Relaxed structures: SnSSe

The amount of In in SnSSe was varied, by putting it in place of one Sn atom (site 5 of 5) in cells of 45 and 15 atoms. In each cell the atoms and the lattice relaxed.

SnSSe (P3m1), relaxed in r2SCAN+D3(BJ) (VASP):
{"group": "P3m1", "cell": {"a": 3.743, "c": 30.405}, "sites": [["S", "1a", 0, 0, 0.0525], ["S", "1a", 0, 0, 0.2438], ["S", "1a", 0, 0, 0.4443], ["S", "1b", "1/3", "2/3", 0.1496], ["S", "1b", "1/3", "2/3", 0.541], ["Se", "1a", 0, 0, 0.6408], ["Se", "1a", 0, 0, 0.8494], ["Se", "1b", "1/3", "2/3", 0.3445], ["Se", "1b", "1/3", "2/3", 0.7441], ["Se", "1b", "1/3", "2/3", 0.9527], ["Sn", "1c", "2/3", "1/3", 0.0051], ["Sn", "1c", "2/3", "1/3", 0.1967], ["Sn", "1c", "2/3", "1/3", 0.3969], ["Sn", "1c", "2/3", "1/3", 0.5883], ["Sn", "1c", "2/3", "1/3", 0.7967]]}

SnSSe (P3m1), relaxed in rev-vdW-DF2 (VASP):
{"group": "P3m1", "cell": {"a": 3.776, "c": 29.905}, "sites": [["S", "1a", 0, 0, 0.0543], ["S", "1a", 0, 0, 0.2452], ["S", "1a", 0, 0, 0.4459], ["S", "1b", "1/3", "2/3", 0.148], ["S", "1b", "1/3", "2/3", 0.5392], ["Se", "1a", 0, 0, 0.6423], ["Se", "1a", 0, 0, 0.8512], ["Se", "1b", "1/3", "2/3", 0.3429], ["Se", "1b", "1/3", "2/3", 0.7423], ["Se", "1b", "1/3", "2/3", 0.9512], ["Sn", "1c", "2/3", "1/3", 0.0054], ["Sn", "1c", "2/3", "1/3", 0.1965], ["Sn", "1c", "2/3", "1/3", 0.397], ["Sn", "1c", "2/3", "1/3", 0.588], ["Sn", "1c", "2/3", "1/3", 0.7967]]}

SnSSe (P3m1), relaxed in LDA (CP2K):
{"group": "P3m1", "cell": {"a": 3.724, "c": 28.743}, "sites": [["S", "1a", 0, 0, 0.0581], ["S", "1a", 0, 0, 0.2462], ["S", "1a", 0, 0, 0.4475], ["S", "1b", "1/3", "2/3", 0.1465], ["S", "1b", "1/3", "2/3", 0.5353], ["Se", "1a", 0, 0, 0.6405], ["Se", "1a", 0, 0, 0.8521], ["Se", "1b", "1/3", "2/3", 0.3423], ["Se", "1b", "1/3", "2/3", 0.7413], ["Se", "1b", "1/3", "2/3", 0.9529], ["Sn", "1c", "2/3", "1/3", 0.008], ["Sn", "1c", "2/3", "1/3", 0.1962], ["Sn", "1c", "2/3", "1/3", 0.3974], ["Sn", "1c", "2/3", "1/3", 0.5854], ["Sn", "1c", "2/3", "1/3", 0.7967]]}

In substituting for Sn (site 5 of 5) in SnSSe (P3m1), 6.67% In, relaxed in r2SCAN+D3(BJ) (VASP):
{"group": "P31m", "cell": {"a": 6.469, "c": 30.508}, "sites": [["In", "1a", 0, 0, 0.2033], ["S", "3c", 0, 0.3333, 0.556], ["S", "3c", 0, 0.3334, 0.756], ["S", "3c", 0, 0.3338, 0.9471], ["S", "3c", 0, 0.6662, 0.4594], ["S", "3c", 0, 0.6667, 0.8501], ["Se", "3c", 0, 0.3327, 0.3596], ["Se", "3c", 0, 0.3383, 0.15], ["Se", "3c", 0, 0.6618, 0.2566], ["Se", "3c", 0, 0.6666, 0.6556], ["Se", "3c", 0, 0.6673, 0.0468], ["Sn", "1a", 0, 0, 0.4123], ["Sn", "1a", 0, 0, 0.6033], ["Sn", "1a", 0, 0, 0.8031], ["Sn", "1a", 0, 0, 0.9943], ["Sn", "2b", "1/3", "2/3", 0.2033], ["Sn", "2b", "1/3", "2/3", 0.412], ["Sn", "2b", "1/3", "2/3", 0.6033], ["Sn", "2b", "1/3", "2/3", 0.8032], ["Sn", "2b", "1/3", "2/3", 0.9945]]}

In substituting for Sn (site 5 of 5) in SnSSe (P3m1), 6.67% In, relaxed in rev-vdW-DF2 (VASP):
{"group": "P31m", "cell": {"a": 6.524, "c": 30.009}, "sites": [["In", "1a", 0, 0, 0.7967], ["S", "3c", 0, 0.3332, 0.1482], ["S", "3c", 0, 0.3342, 0.539], ["S", "3c", 0, 0.6658, 0.0545], ["S", "3c", 0, 0.6666, 0.2453], ["S", "3c", 0, 0.6668, 0.4457], ["Se", "3c", 0, 0.3321, 0.9514], ["Se", "3c", 0, 0.3334, 0.3429], ["Se", "3c", 0, 0.3375, 0.7417], ["Se", "3c", 0, 0.6625, 0.8518], ["Se", "3c", 0, 0.6679, 0.6421], ["Sn", "1a", 0, 0, 0.006], ["Sn", "1a", 0, 0, 0.1967], ["Sn", "1a", 0, 0, 0.3969], ["Sn", "1a", 0, 0, 0.5875], ["Sn", "2b", "1/3", "2/3", 0.0055], ["Sn", "2b", "1/3", "2/3", 0.1966], ["Sn", "2b", "1/3", "2/3", 0.3969], ["Sn", "2b", "1/3", "2/3", 0.5879], ["Sn", "2b", "1/3", "2/3", 0.7968]]}

In substituting for Sn (site 5 of 5) in SnSSe (P3m1), 6.67% In, relaxed in LDA (CP2K):
{"group": "P31m", "cell": {"a": 6.449, "c": 28.543}, "sites": [["In", "1a", 0, 0, 0.7964], ["S", "3c", 0, 0.3332, 0.1461], ["S", "3c", 0, 0.3342, 0.5355], ["S", "3c", 0, 0.6658, 0.058], ["S", "3c", 0, 0.6666, 0.2465], ["S", "3c", 0, 0.6668, 0.4483], ["Se", "3c", 0, 0.3322, 0.9518], ["Se", "3c", 0, 0.3334, 0.3424], ["Se", "3c", 0, 0.3377, 0.7399], ["Se", "3c", 0, 0.6619, 0.8527], ["Se", "3c", 0, 0.6678, 0.6417], ["Sn", "1a", 0, 0, 0.0076], ["Sn", "1a", 0, 0, 0.1962], ["Sn", "1a", 0, 0, 0.3977], ["Sn", "1a", 0, 0, 0.5858], ["Sn", "2b", "1/3", "2/3", 0.0072], ["Sn", "2b", "1/3", "2/3", 0.1961], ["Sn", "2b", "1/3", "2/3", 0.3978], ["Sn", "2b", "1/3", "2/3", 0.5862], ["Sn", "2b", "1/3", "2/3", 0.7962]]}

In substituting for Sn (site 5 of 5) in SnSSe (P3m1), 20% In, relaxed in r2SCAN+D3(BJ) (VASP):
15
Lattice="-1.8624 -3.2257 0 3.7247 0 0 0 0 30.5596" pbc="T T T"
Sn 1.862 -1.075 0.165
S 0 -2.15 1.614
S 0 0 4.581
Sn 1.862 -1.075 6.018
S 0 -2.15 7.46
Se 0 0 10.536
Sn 1.862 -1.075 12.136
S 0 -2.15 13.583
S 0 0 16.527
Sn 1.862 -1.075 17.974
Se 0 -2.15 19.58
Se 0 0 22.657
In 1.862 -1.075 24.326
Se 0 -2.15 26
Se 0 0 29.122

In substituting for Sn (site 5 of 5) in SnSSe (P3m1), 20% In, relaxed in rev-vdW-DF2 (VASP):
15
Lattice="-1.8816 -3.259 0 3.7632 0 0 0 0 29.7476" pbc="T T T"
Sn 1.882 -1.086 0.103
S 0 -2.173 1.573
S 0 0 4.376
Sn 1.882 -1.086 5.831
S 0 -2.173 7.293
Se 0 0 10.219
Sn 1.882 -1.086 11.841
S 0 -2.173 13.308
S 0 0 16.093
Sn 1.882 -1.086 17.561
Se 0 -2.173 19.199
Se 0 0 21.994
In 1.882 -1.086 23.676
Se 0 -2.173 25.357
Se 0 0 28.217

In substituting for Sn (site 5 of 5) in SnSSe (P3m1), 20% In, relaxed in LDA (CP2K) (doubtful: it relaxed to a cell whose proportions differ from the given one's by over 8%):
15
Lattice="-1.8619 -3.2248 0 3.7237 0 0 0 0 28.2257" pbc="T T T"
Sn 1.862 -1.075 0.111
S 0 -2.15 1.558
S 0 0 4.079
Sn 1.862 -1.075 5.507
S 0 -2.15 6.944
Se 0 0 9.687
Sn 1.862 -1.075 11.267
S 0 -2.15 12.711
S 0 0 15.215
Sn 1.862 -1.075 16.66
Se 0 -2.15 18.261
Se 0 0 20.803
In 1.862 -1.075 22.446
Se 0 -2.15 24.074
Se 0 0 26.744
